Relaxed structures: Pt2CdZn

In Pt2CdZn, one Cd atom in 8 was replaced by In or Sn. All runs used one cell of 32 atoms, in which the atoms and the lattice relaxed.

Pt2CdZn (P4/mmm), relaxed in PBEsol (VASP):
{"group": "P4/mmm", "cell": {"a": 2.909, "c": 7.244}, "sites": [["Cd", "1b", 0, 0, 0.5], ["Pt", "2h", 0.5, 0.5, 0.2248], ["Zn", "1a", 0, 0, 0]]}

In substituting for Cd in Pt2CdZn (P4/mmm), 1 in 8, relaxed in PBEsol (VASP):
{"group": "I4/mmm", "cell": {"a": 8.221, "c": 14.533}, "sites": [["Cd", "2b", 0, 0, 0.5], ["Cd", "4c", 0, 0.5, 0], ["Cd", "8h", 0.2466, 0.2466, 0.5], ["In", "2a", 0, 0, 0], ["Pt", "16n", 0, 0.2489, 0.1362], ["Pt", "16n", 0, 0.2504, 0.3616], ["Zn", "4d", 0, 0.5, 0.25], ["Zn", "4e", 0, 0, 0.2502], ["Zn", "8f", 0.25, 0.25, 0.25]]}

Sn substituting for Cd in Pt2CdZn (P4/mmm), 1 in 8, relaxed in PBEsol (VASP):
{"group": "I4/mmm", "cell": {"a": 8.227, "c": 14.534}, "sites": [["Cd", "2b", 0, 0, 0.5], ["Cd", "4c", 0, 0.5, 0], ["Cd", "8h", 0.244, 0.244, 0.5], ["Pt", "16n", 0, 0.2481, 0.1353], ["Pt", "16n", 0, 0.2509, 0.3611], ["Sn", "2a", 0, 0, 0], ["Zn", "4d", 0, 0.5, 0.25], ["Zn", "4e", 0, 0, 0.2508], ["Zn", "8f", 0.25, 0.25, 0.25]]}
